Computed properties of RuNiCuAl3 (Amm2)

This crystal was derived from CoNiCuAl3 (Amm2; itself made from NiAl by substitution) by replacing Co by Ru.

Method
VASP relaxed the cell in r2SCAN, with PBE PAW potentials (Al, Ni, Cu, Ru_pv), a 500 eV cutoff, Gaussian smearing of 0.1 eV. A copy was also relaxed with PBEsol (GPAW) and the machine-learned potential PET-OMat-S.

Computing times, on virtual CPUs of a shared Intel Xeon server
Method | k-points | One run
r2SCAN (VASP) | 12×9×9 | not given
r2SCAN (GPAW) | 12×9×9 | 3.9 min on 8 CPUs
PBEsol (GPAW) | 12×9×9 | 1.7 min on 6 CPUs
SCAN (VASP) | 12×9×9 | not given
PET-OMat-S | n/a | under 1 s on 1 CPU
One run is the wall time to compute the 6-atom cell from scratch, at fixed geometry with those k-points, plus any analysis of its bands, orbitals and charges, which differs between methods.

The properties listed below are for a state with no moment on Ni. The density of states is a broadened average over interpolated bands, and can be 20% or more from the value at the Fermi level itself.

Properties
Property | r2SCAN | PBEsol | PET-OMat-S
Formation energy (eV/atom) | −0.602 | −0.546 | −0.548
Volume per atom (Å³) | 12.65 | 12.67 | 12.94
Bulk modulus (GPa) | n/a | n/a | 157
Density of states at E_F (states/eV per atom) | 0.39 | 0.41 | n/a

It has no band gap in r2SCAN, and the states at the Fermi level are mainly Ru d and Ni d.

Stability
At 0 K, PET-OMat-S finds no imaginary vibration in a supercell of 12 atoms.

Structure
The crystal is orthorhombic (Amm2). Its primitive cell in fractional coordinates:
a, b, c = 3.003, 6.508, 6.508 Å; α, β, γ = 36.62°, 90°, 90°
Al 0.5 0.8392 0.8392
Al 0.5 0.1634 0.1634
Al 0.5 0.4978 0.4978
Ru 0 0.3307 0.3307
Ni 0 0.0025 0.0025
Cu 0 0.6664 0.6664